Relaxed structures: HfZrS4

In HfZrS4, a fraction x of the Zr atoms was replaced by Ti. Every composition used one cell of 24 atoms with 4 of these sites, and the atoms and the lattice relaxed.

Hf2ZrTiS8 (P2/m), relaxed in PBE+D3(BJ):
{"group": "P2/m", "cell": {"a": 6.175, "b": 3.564, "c": 11.381, "beta": 90.08}, "sites": [["Hf", "1c", 0, 0, 0.5], ["Hf", "1h", 0.5, 0.5, 0.5], ["S", "2m", 0.3337, 0, 0.6293], ["S", "2m", 0.3465, 0, 0.1225], ["S", "2n", 0.1664, 0.5, 0.3703], ["S", "2n", 0.18, 0.5, 0.8739], ["Ti", "1e", 0.5, 0.5, 0], ["Zr", "1a", 0, 0, 0]]}

HfTiS4 (P-3m1), relaxed in PBE+D3(BJ):
{"group": "P-3m1", "cell": {"a": 3.503, "c": 11.278}, "sites": [["Hf", "1b", 0, 0, 0.5], ["S", "2d", "1/3", "2/3", 0.3669], ["S", "2d", "1/3", "2/3", 0.8788], ["Ti", "1a", 0, 0, 0]]}
